Relaxed structures: Y4Au5In

Films of Y4Au5In with (110) faces were cut to different thicknesses. Each has the bulk's composition, and bare surfaces. The in-plane lattice was held at the bulk's, and all atoms relaxed.

Y4Au5In (P4/mmm), relaxed in PBEsol:
{"group": "P4/mmm", "cell": {"a": 3.543, "c": 17.422}, "sites": [["Au", "1c", 0.5, 0.5, 0], ["Au", "2h", 0.5, 0.5, 0.2038], ["Au", "2h", 0.5, 0.5, 0.4013], ["In", "1b", 0, 0, 0.5], ["Y", "2g", 0, 0, 0.1029], ["Y", "2g", 0, 0, 0.3085]]}

The (110) surface of Y4Au5In (P4/mmm), 5.0 Å film, relaxed in r2SCAN:
20
Lattice="17.5779 0 0 0 5.0645 0 0 0 15.505" pbc="T T F"
In 8.789 2.532 6.191
Y 1.817 2.532 6.494
Y 5.6 2.532 6.475
Y 11.978 2.532 6.475
Y 15.761 2.532 6.494
Au 7.217 0 6.656
Au 10.361 0 6.656
Au 0 0 6.752
Au 3.675 0 6.819
Au 13.903 0 6.819
Au 3.675 2.532 8.686
Au 13.903 2.532 8.686
Au 0 2.532 8.753
Au 7.217 2.532 8.849
Au 10.361 2.532 8.849
Y 1.817 0 9.011
Y 5.6 0 9.03
Y 11.978 0 9.03
Y 15.761 0 9.011
In 8.789 0 9.314

The (110) surface of Y4Au5In (P4/mmm), 5.0 Å film, relaxed in PBEsol:
20
Lattice="17.4209 0 0 0 5.0101 0 0 0 15.505" pbc="T T F"
In 8.71 2.505 6.207
Y 1.807 2.505 6.498
Y 5.54 2.505 6.473
Y 11.881 2.505 6.473
Y 15.614 2.505 6.498
Au 7.158 0 6.685
Au 10.262 0 6.685
Au 0 0 6.775
Au 3.651 0 6.833
Au 13.77 0 6.833
Au 0 2.505 8.73
Au 3.651 2.505 8.672
Au 13.77 2.505 8.672
Au 7.158 2.505 8.82
Au 10.262 2.505 8.82
Y 1.807 0 9.007
Y 5.54 0 9.033
Y 11.881 0 9.033
Y 15.614 0 9.007
In 8.71 0 9.298

The (110) surface of Y4Au5In (P4/mmm), 7.5 Å film, relaxed in r2SCAN:
30
Lattice="17.5779 0 0 0 5.0645 0 0 0 18.01" pbc="T T F"
In 8.789 2.532 6.322
Y 5.525 2.532 6.433
Y 12.053 2.532 6.433
Y 1.835 2.532 6.506
Y 15.743 2.532 6.506
Au 7.165 0 6.572
Au 10.413 0 6.572
Au 0 0 6.705
Au 3.664 0 6.703
Au 13.914 0 6.703
Y 1.84 0 9.005
Y 5.483 0 9.005
In 8.789 0 9.005
Y 12.095 0 9.005
Y 15.738 0 9.005
Au 0 2.532 9.005
Au 3.596 2.532 9.005
Au 7.036 2.532 9.005
Au 10.542 2.532 9.005
Au 13.982 2.532 9.005
Au 0 0 11.305
Au 3.664 0 11.307
Au 13.914 0 11.307
Au 7.165 0 11.438
Au 10.413 0 11.438
Y 1.835 2.532 11.504
Y 15.743 2.532 11.504
Y 5.525 2.532 11.577
Y 12.053 2.532 11.577
In 8.789 2.532 11.688

The (110) surface of Y4Au5In (P4/mmm), 7.5 Å film, relaxed in PBEsol:
30
Lattice="17.4209 0 0 0 5.0101 0 0 0 18.01" pbc="T T F"
Y 5.469 2.505 6.443
In 8.71 2.505 6.403
Y 11.952 2.505 6.443
Y 1.819 2.505 6.527
Y 15.602 2.505 6.527
Au 7.104 0 6.593
Au 10.317 0 6.593
Au 0 0 6.74
Au 3.637 0 6.732
Au 13.784 0 6.732
Y 1.83 0 9.005
Y 5.437 0 9.005
In 8.71 0 9.005
Y 11.984 0 9.005
Y 15.591 0 9.005
Au 0 2.505 9.005
Au 3.596 2.505 9.005
Au 6.975 2.505 9.005
Au 10.446 2.505 9.005
Au 13.825 2.505 9.005
Au 0 0 11.27
Au 3.637 0 11.278
Au 13.784 0 11.278
Au 7.104 0 11.417
Au 10.317 0 11.417
Y 1.819 2.505 11.483
Y 15.602 2.505 11.483
Y 5.469 2.505 11.567
In 8.71 2.505 11.607
Y 11.952 2.505 11.567

The (110) surface of Y4Au5In (P4/mmm), 10.0 Å film, relaxed in r2SCAN:
40
Lattice="17.5779 0 0 0 5.0645 0 0 0 20.515" pbc="T T F"
Y 1.827 2.532 6.441
Y 5.531 2.532 6.39
In 8.789 2.532 6.409
Y 12.047 2.532 6.39
Y 15.751 2.532 6.441
Au 7.168 0 6.612
Au 10.41 0 6.612
Au 0 0 6.718
Au 3.622 0 6.697
Au 13.956 0 6.697
Au 0 2.532 8.822
Au 3.613 2.532 8.802
Au 13.965 2.532 8.802
Au 7.036 2.532 8.934
Au 10.542 2.532 8.934
Y 1.824 0 9.038
Y 5.444 0 8.986
Y 12.134 0 8.986
Y 15.754 0 9.038
In 8.789 0 9.128
In 8.789 2.532 11.387
Y 1.824 2.532 11.477
Y 5.444 2.532 11.529
Y 12.134 2.532 11.529
Y 15.754 2.532 11.477
Au 7.036 0 11.581
Au 10.542 0 11.581
Au 0 0 11.693
Au 3.613 0 11.713
Au 13.965 0 11.713
Au 0 2.532 13.797
Au 3.622 2.532 13.818
Au 13.956 2.532 13.818
Au 7.168 2.532 13.903
Au 10.41 2.532 13.903
Y 1.827 0 14.074
Y 5.531 0 14.125
In 8.789 0 14.106
Y 12.047 0 14.125
Y 15.751 0 14.074

The (110) surface of Y4Au5In (P4/mmm), 10.0 Å film, relaxed in PBEsol:
40
Lattice="17.4209 0 0 0 5.0101 0 0 0 20.515" pbc="T T F"
Y 5.478 2.505 6.415
In 8.71 2.505 6.441
Y 11.943 2.505 6.415
Y 1.811 2.505 6.465
Y 15.61 2.505 6.465
Au 3.592 0 6.743
Au 7.113 0 6.662
Au 10.307 0 6.662
Au 13.828 0 6.743
Au 0 0 6.765
Au 0 2.505 8.821
Au 3.589 2.505 8.794
Au 13.832 2.505 8.794
Au 6.981 2.505 8.926
Au 10.44 2.505 8.926
Y 5.392 0 9.01
Y 12.029 0 9.01
Y 1.81 0 9.056
Y 15.611 0 9.056
In 8.71 0 9.154
In 8.71 2.505 11.361
Y 1.81 2.505 11.459
Y 5.392 2.505 11.505
Y 12.029 2.505 11.505
Y 15.611 2.505 11.459
Au 6.981 0 11.589
Au 10.44 0 11.589
Au 0 0 11.694
Au 3.589 0 11.722
Au 13.832 0 11.722
Au 0 2.505 13.75
Au 3.592 2.505 13.772
Au 13.828 2.505 13.772
Au 7.113 2.505 13.853
Au 10.307 2.505 13.853
Y 1.811 0 14.05
Y 5.478 0 14.1
In 8.71 0 14.074
Y 11.943 0 14.1
Y 15.61 0 14.05
